Relaxed structures: MgCd2ZnTe4

Shear strain was applied to MgCd2ZnTe4 between [100] and [010]. The strain is the decrease of the right angle between them, in hundredths of a radian. Indices refer to the conventional cell of the ordered crystal (Cm). On the hexagonal axes of the simpler crystal in which Mg and Zn aren't told apart, [010] is of the type <11-20>. Only the atoms relaxed in the strained cells.

MgCd2ZnTe4 (Cm), relaxed in LDA (CP2K):
{"group": "Cm", "cell": {"a": 14.833, "b": 4.472, "c": 7.79, "beta": 99.89}, "sites": [["Cd", "2a", 0.0036, 0.5, 0.5062], ["Cd", "2a", 0.4988, 0.5, 0.9955], ["Mg", "2a", 0.2482, 0.5, 0.25], ["Te", "2a", 0.1898, 0, 0.0488], ["Te", "2a", 0.1945, 0.5, 0.5784], ["Te", "2a", 0.4278, 0, 0.8086], ["Te", "2a", 0.4381, 0.5, 0.3131], ["Zn", "2a", 0.2492, 0, 0.7495]]}

MgCd2ZnTe4 (Cm), +1.5% shear strain between [100] and [010], relaxed in r2SCAN (VASP):
8
Lattice="-7.5463 -2.3228 -0.0003 -7.5122 2.21 -0.0003 1.3549 0.0101 -7.7667" pbc="T T T"
Te -10.908 -0.077 -7.361
Mg -2.761 -0.022 -5.829
Te -0.02 0.006 -5.34
Cd -6.804 -0.054 -3.843
Te -4.026 -0.024 -3.296
Zn -10.975 -0.081 -1.937
Te -8.358 -0.065 -1.489
Cd -7.517 2.198 -0.033

MgCd2ZnTe4 (Cm), +1.5% shear strain between [100] and [010], relaxed in PBEsol (VASP):
8
Lattice="-7.4799 -2.3049 -0.0002 -7.4461 2.1929 -0.0003 1.343 0.0101 -7.7178" pbc="T T T"
Te -10.818 -0.078 -7.33
Mg -2.741 -0.025 -5.791
Te -0.006 0.009 -5.302
Cd -6.745 -0.05 -3.814
Te -3.994 -0.025 -3.265
Zn -10.877 -0.082 -1.931
Te -8.282 -0.063 -1.478
Cd -7.455 2.182 -0.033

MgCd2ZnTe4 (Cm), +1.5% shear strain between [100] and [010], relaxed in LDA (CP2K):
8
Lattice="-7.4318 -2.2918 0.0023 -7.3982 2.1806 0.0023 1.337 0.01 -7.6753" pbc="T T T"
Te -10.744 -0.079 -7.297
Mg -2.73 -0.025 -5.756
Te 0.002 0.008 -5.272
Cd -6.701 -0.05 -3.787
Te -3.967 -0.024 -3.235
Zn -10.801 -0.081 -1.92
Te -8.23 -0.062 -1.467
Cd -7.41 2.17 -0.032

MgCd2ZnTe4 (Cm), +3% shear strain between [100] and [010], relaxed in r2SCAN (VASP):
8
Lattice="-7.5633 -2.3792 -0.0003 -7.4952 2.1536 -0.0003 1.3549 0.0203 -7.7667" pbc="T T T"
Te -10.907 -0.153 -7.364
Mg -2.762 -0.045 -5.832
Te -0.022 0.011 -5.337
Cd -6.806 -0.108 -3.839
Te -4.026 -0.047 -3.299
Zn -10.973 -0.162 -1.942
Te -8.358 -0.13 -1.485
Cd -7.5 2.129 -0.028

MgCd2ZnTe4 (Cm), +3% shear strain between [100] and [010], relaxed in PBEsol (VASP):
8
Lattice="-7.4967 -2.3608 -0.0002 -7.4292 2.137 -0.0003 1.343 0.0201 -7.7178" pbc="T T T"
Te -10.818 -0.156 -7.33
Mg -2.741 -0.049 -5.791
Te -0.006 0.016 -5.302
Cd -6.746 -0.102 -3.814
Te -3.994 -0.05 -3.266
Zn -10.877 -0.165 -1.931
Te -8.282 -0.126 -1.477
Cd -7.438 2.116 -0.033

MgCd2ZnTe4 (Cm), +3% shear strain between [100] and [010], relaxed in LDA (CP2K):
8
Lattice="-7.4485 -2.3475 0.0023 -7.3815 2.1249 0.0023 1.337 0.02 -7.6753" pbc="T T T"
Te -10.743 -0.157 -7.298
Mg -2.736 -0.051 -5.755
Te 0 0.018 -5.272
Cd -6.701 -0.098 -3.789
Te -3.967 -0.049 -3.234
Zn -10.798 -0.163 -1.92
Te -8.227 -0.126 -1.466
Cd -7.392 2.103 -0.031

MgCd2ZnTe4 (Cm), +4.5% shear strain between [100] and [010], relaxed in r2SCAN (VASP):
8
Lattice="-7.5803 -2.4356 -0.0003 -7.4782 2.0972 -0.0003 1.3549 0.0304 -7.7667" pbc="T T T"
Te -10.907 -0.23 -7.365
Mg -2.761 -0.067 -5.832
Te -0.022 0.017 -5.337
Cd -6.806 -0.161 -3.839
Te -4.026 -0.071 -3.3
Zn -10.973 -0.244 -1.942
Te -8.358 -0.194 -1.484
Cd -7.483 2.062 -0.028

MgCd2ZnTe4 (Cm), +4.5% shear strain between [100] and [010], relaxed in PBEsol (VASP):
8
Lattice="-7.5136 -2.4168 -0.0002 -7.4124 2.081 -0.0003 1.343 0.0302 -7.7178" pbc="T T T"
Te -10.818 -0.234 -7.331
Mg -2.741 -0.074 -5.792
Te -0.006 0.024 -5.302
Cd -6.746 -0.153 -3.813
Te -3.994 -0.074 -3.266
Zn -10.877 -0.247 -1.931
Te -8.282 -0.188 -1.477
Cd -7.421 2.049 -0.032

MgCd2ZnTe4 (Cm), +4.5% shear strain between [100] and [010], relaxed in LDA (CP2K):
8
Lattice="-7.4653 -2.4031 0.0023 -7.3647 2.0693 0.0023 1.337 0.03 -7.6753" pbc="T T T"
Te -10.744 -0.232 -7.299
Mg -2.734 -0.072 -5.756
Te 0 0.025 -5.272
Cd -6.701 -0.15 -3.788
Te -3.967 -0.073 -3.234
Zn -10.799 -0.245 -1.92
Te -8.228 -0.191 -1.466
Cd -7.376 2.034 -0.031
